Relaxed structures: Pd5AuCu2

One point defect at a time was put into Pd5AuCu2: Au vacancy; C interstitial; N interstitial. The perfect cell has 32 atoms. Its lattice was held, and the atoms relaxed.

Pd5AuCu2 (I4/mmm), relaxed in r2SCAN+rVV10+SOC:
{"group": "I4/mmm", "cell": {"a": 5.42, "c": 7.756}, "sites": [["Au", "2b", 0, 0, 0.5], ["Cu", "4c", 0, 0.5, 0], ["Pd", "2a", 0, 0, 0], ["Pd", "8f", 0.25, 0.25, 0.25]]}

A neutral Au vacancy in Pd5AuCu2 (I4/mmm), 32-atom cell, relaxed in r2SCAN:
{"group": "I4/mmm", "cell": {"a": 7.702, "c": 15.608}, "sites": [["Au", "2b", 0, 0, 0.5], ["Au", "4d", 0, 0.5, 0.25], ["Cu", "8f", 0.25, 0.25, 0.25], ["Cu", "8h", 0.2487, 0.2487, 0], ["Pd", "4c", 0, 0.5, 0], ["Pd", "4e", 0, 0, 0.2485], ["Pd", "16n", 0, 0.2443, 0.1202], ["Pd", "16n", 0, 0.2514, 0.375]]}

A neutral Au vacancy in Pd5AuCu2 (I4/mmm), 32-atom cell, relaxed in PBEsol:
{"group": "I4/mmm", "cell": {"a": 7.65, "c": 15.454}, "sites": [["Au", "2b", 0, 0, 0.5], ["Au", "4d", 0, 0.5, 0.25], ["Cu", "8f", 0.25, 0.25, 0.25], ["Cu", "8h", 0.2484, 0.2484, 0], ["Pd", "4c", 0, 0.5, 0], ["Pd", "4e", 0, 0, 0.2486], ["Pd", "16n", 0, 0.2445, 0.1205], ["Pd", "16n", 0, 0.2513, 0.3751]]}

A neutral Au vacancy in Pd5AuCu2 (I4/mmm), 32-atom cell, relaxed in r2SCAN+rVV10+SOC:
{"group": "I4/mmm", "cell": {"a": 7.665, "c": 15.512}, "sites": [["Au", "2b", 0, 0, 0.5], ["Au", "4d", 0, 0.5, 0.25], ["Cu", "8f", 0.25, 0.25, 0.25], ["Cu", "8h", 0.2486, 0.2486, 0], ["Pd", "4c", 0, 0.5, 0], ["Pd", "4e", 0, 0, 0.2487], ["Pd", "16n", 0, 0.2442, 0.1203], ["Pd", "16n", 0, 0.2514, 0.375]]}

A neutral C interstitial in Pd5AuCu2 (I4/mmm), 32-atom cell, relaxed in r2SCAN:
{"group": "I4mm", "cell": {"a": 7.702, "c": 15.608}, "sites": [["Au", "2a", 0, 0, 0.2495], ["Au", "2a", 0, 0, 0.7436], ["Au", "4b", 0, 0.5, 0.0001], ["C", "2a", 0, 0, 0.884], ["Cu", "8c", 0.2462, 0.2462, 0.5017], ["Cu", "8c", 0.2472, 0.2472, 0.2481], ["Pd", "2a", 0, 0, 0.0072], ["Pd", "2a", 0, 0, 0.4994], ["Pd", "4b", 0, 0.5, 0.2491], ["Pd", "8d", 0, 0.2486, 0.3747], ["Pd", "8d", 0, 0.2507, 0.6237], ["Pd", "8d", 0, 0.252, 0.1261], ["Pd", "8d", 0, 0.2561, 0.874]]}

A neutral C interstitial in Pd5AuCu2 (I4/mmm), 32-atom cell, relaxed in PBEsol:
{"group": "I4mm", "cell": {"a": 7.65, "c": 15.454}, "sites": [["Au", "2a", 0, 0, 0.2496], ["Au", "2a", 0, 0, 0.7439], ["Au", "4b", 0, 0.5, 0.0003], ["C", "2a", 0, 0, 0.8825], ["Cu", "8c", 0.2469, 0.2469, 0.5015], ["Cu", "8c", 0.2475, 0.2475, 0.2482], ["Pd", "2a", 0, 0, 0.0069], ["Pd", "2a", 0, 0, 0.4996], ["Pd", "4b", 0, 0.5, 0.2489], ["Pd", "8d", 0, 0.2484, 0.3748], ["Pd", "8d", 0, 0.2507, 0.6237], ["Pd", "8d", 0, 0.2517, 0.1261], ["Pd", "8d", 0, 0.2568, 0.8742]]}

A neutral C interstitial in Pd5AuCu2 (I4/mmm), 32-atom cell, relaxed in r2SCAN+rVV10+SOC:
{"group": "I4mm", "cell": {"a": 7.665, "c": 15.512}, "sites": [["Au", "2a", 0, 0, 0.2496], ["Au", "2a", 0, 0, 0.7438], ["Au", "4b", 0, 0.5, 0.0003], ["C", "2a", 0, 0, 0.8831], ["Cu", "8c", 0.2466, 0.2466, 0.5016], ["Cu", "8c", 0.2474, 0.2474, 0.2482], ["Pd", "2a", 0, 0, 0.0071], ["Pd", "2a", 0, 0, 0.4995], ["Pd", "4b", 0, 0.5, 0.249], ["Pd", "8d", 0, 0.2485, 0.3747], ["Pd", "8d", 0, 0.2507, 0.6237], ["Pd", "8d", 0, 0.2518, 0.1261], ["Pd", "8d", 0, 0.2569, 0.8741]]}

A neutral N interstitial in Pd5AuCu2 (I4/mmm), 32-atom cell, relaxed in r2SCAN:
{"group": "I-42m", "cell": {"a": 7.702, "c": 15.608}, "sites": [["Au", "8i", 0.2464, 0.2464, 0.874], ["Cu", "4e", 0, 0, 0.1267], ["Cu", "4e", 0, 0, 0.3723], ["Cu", "8h", 0, 0.5, 0.1265], ["N", "2b", 0, 0, 0.5], ["Pd", "8f", 0, 0.2462, 0], ["Pd", "8g", 0, 0.2625, 0.5], ["Pd", "8i", 0.2455, 0.2455, 0.1262], ["Pd", "16j", 0.0004, 0.2504, 0.7485]]}

A neutral N interstitial in Pd5AuCu2 (I4/mmm), 32-atom cell, relaxed in PBEsol:
{"group": "I-42m", "cell": {"a": 7.65, "c": 15.454}, "sites": [["Au", "8i", 0.2469, 0.2469, 0.874], ["Cu", "4e", 0, 0, 0.1266], ["Cu", "4e", 0, 0, 0.3719], ["Cu", "8h", 0, 0.5, 0.1265], ["N", "2b", 0, 0, 0.5], ["Pd", "8f", 0, 0.2464, 0], ["Pd", "8g", 0, 0.2617, 0.5], ["Pd", "8i", 0.246, 0.246, 0.1262], ["Pd", "16j", 0.0003, 0.2505, 0.7488]]}

A neutral N interstitial in Pd5AuCu2 (I4/mmm), 32-atom cell, relaxed in r2SCAN+rVV10+SOC:
{"group": "I-42m", "cell": {"a": 7.665, "c": 15.512}, "sites": [["Au", "8i", 0.2467, 0.2467, 0.874], ["Cu", "4e", 0, 0, 0.1268], ["Cu", "4e", 0, 0, 0.3721], ["Cu", "8h", 0, 0.5, 0.1266], ["N", "2b", 0, 0, 0.5], ["Pd", "8f", 0, 0.246, 0], ["Pd", "8g", 0, 0.263, 0.5], ["Pd", "8i", 0.2458, 0.2458, 0.1261], ["Pd", "16j", 0.0003, 0.2504, 0.7486]]}
